Relaxed structures: HfVO4

In HfVO4, every V atom was replaced by Nb, Sn, Ta or W. Each began in the structure of HfVO4, and the atoms and the lattice relaxed within its symmetry.

HfVO4 (C2/m), spin-polarized, relaxed in r2SCAN (VASP):
{"group": "C2/m", "cell": {"a": 12.671, "b": 3.856, "c": 6.638, "beta": 107.27}, "sites": [["Hf", "4i", 0.105, 0, 0.2091], ["O", "4i", 0.0604, 0, 0.8783], ["O", "4i", 0.1298, 0, 0.5327], ["O", "4i", 0.1522, 0.5, 0.229], ["O", "4i", 0.2351, 0.5, 0.8588], ["V", "4i", 0.1953, 0, 0.7935]]}

HfNbO4 (C2/m), relaxed in r2SCAN (VASP):
{"group": "C2/m", "cell": {"a": 12.935, "b": 3.984, "c": 6.749, "beta": 107.96}, "sites": [["Hf", "4i", 0.0996, 0, 0.23], ["Nb", "4i", 0.2046, 0, 0.8232], ["O", "4i", 0.0639, 0, 0.8796], ["O", "4i", 0.1321, 0, 0.5288], ["O", "4i", 0.1369, 0.5, 0.202], ["O", "4i", 0.2412, 0.5, 0.8224]]}

HfNbO4 (C2/m), relaxed in PBEsol (VASP):
{"group": "C2/m", "cell": {"a": 12.877, "b": 3.988, "c": 6.718, "beta": 107.97}, "sites": [["Hf", "4i", 0.0999, 0, 0.2283], ["Nb", "4i", 0.2059, 0, 0.824], ["O", "4i", 0.0641, 0, 0.8792], ["O", "4i", 0.1335, 0, 0.529], ["O", "4i", 0.1364, 0.5, 0.2002], ["O", "4i", 0.2399, 0.5, 0.8229]]}

HfSnO4 (C2/m), relaxed in r2SCAN (VASP):
{"group": "C2/m", "cell": {"a": 13.031, "b": 3.961, "c": 6.934, "beta": 107.19}, "sites": [["Hf", "4i", 0.1012, 0, 0.2185], ["O", "4i", 0.0589, 0, 0.8798], ["O", "4i", 0.13, 0, 0.506], ["O", "4i", 0.1456, 0.5, 0.2071], ["O", "4i", 0.2394, 0.5, 0.8606], ["Sn", "4i", 0.1941, 0, 0.797]]}

HfSnO4 (C2/m), relaxed in PBEsol (VASP):
{"group": "C2/m", "cell": {"a": 13.041, "b": 3.963, "c": 6.93, "beta": 107.14}, "sites": [["Hf", "4i", 0.1015, 0, 0.2177], ["O", "4i", 0.0585, 0, 0.8807], ["O", "4i", 0.1294, 0, 0.5052], ["O", "4i", 0.1458, 0.5, 0.2073], ["O", "4i", 0.2403, 0.5, 0.8607], ["Sn", "4i", 0.1937, 0, 0.7964]]}

HfTaO4 (C2/m), relaxed in PBEsol (VASP):
{"group": "C2/m", "cell": {"a": 12.716, "b": 4.05, "c": 6.715, "beta": 108.23}, "sites": [["Hf", "4i", 0.1004, 0, 0.227], ["O", "4i", 0.0651, 0, 0.8786], ["O", "4i", 0.1323, 0.5, 0.1918], ["O", "4i", 0.1376, 0, 0.5274], ["O", "4i", 0.2344, 0.5, 0.8223], ["Ta", "4i", 0.21, 0, 0.8258]]}

HfWO4 (C2/m), relaxed in r2SCAN (VASP):
{"group": "C2/m", "cell": {"a": 12.823, "b": 4.017, "c": 6.608, "beta": 109.39}, "sites": [["Hf", "4i", 0.0981, 0, 0.2357], ["O", "4i", 0.0653, 0, 0.8812], ["O", "4i", 0.1357, 0.5, 0.2], ["O", "4i", 0.1376, 0, 0.5429], ["O", "4i", 0.2367, 0.5, 0.8124], ["W", "4i", 0.2149, 0, 0.8463]]}

HfWO4 (C2/m), relaxed in PBEsol (VASP):
{"group": "C2/m", "cell": {"a": 12.775, "b": 4.002, "c": 6.616, "beta": 109.59}, "sites": [["Hf", "4i", 0.0996, 0, 0.234], ["O", "4i", 0.065, 0, 0.8783], ["O", "4i", 0.1352, 0.5, 0.1967], ["O", "4i", 0.1398, 0, 0.5407], ["O", "4i", 0.2332, 0.5, 0.8126], ["W", "4i", 0.214, 0, 0.8453]]}

HfNbO4 (C2/m), held on the lattice of HfVO4, relaxed in r2SCAN (VASP):
{"group": "C2/m", "cell": {"a": 12.672, "b": 3.856, "c": 6.64, "beta": 107.29}, "sites": [["Hf", "4i", 0.0963, 0, 0.2384], ["Nb", "4i", 0.2045, 0, 0.8276], ["O", "4i", 0.0656, 0, 0.889], ["O", "4i", 0.1231, 0, 0.5367], ["O", "4i", 0.1359, 0.5, 0.2106], ["O", "4i", 0.2424, 0.5, 0.8162]]}

HfNbO4 (C2/m), held on the lattice of HfVO4, relaxed in PBEsol (VASP):
{"group": "C2/m", "cell": {"a": 12.634, "b": 3.841, "c": 6.627, "beta": 107.36}, "sites": [["Hf", "4i", 0.1029, 0, 0.2086], ["Nb", "4i", 0.1955, 0, 0.7828], ["O", "4i", 0.0603, 0, 0.8819], ["O", "4i", 0.1099, 0, 0.5126], ["O", "4i", 0.145, 0.5, 0.2467], ["O", "4i", 0.2332, 0.5, 0.857]]}
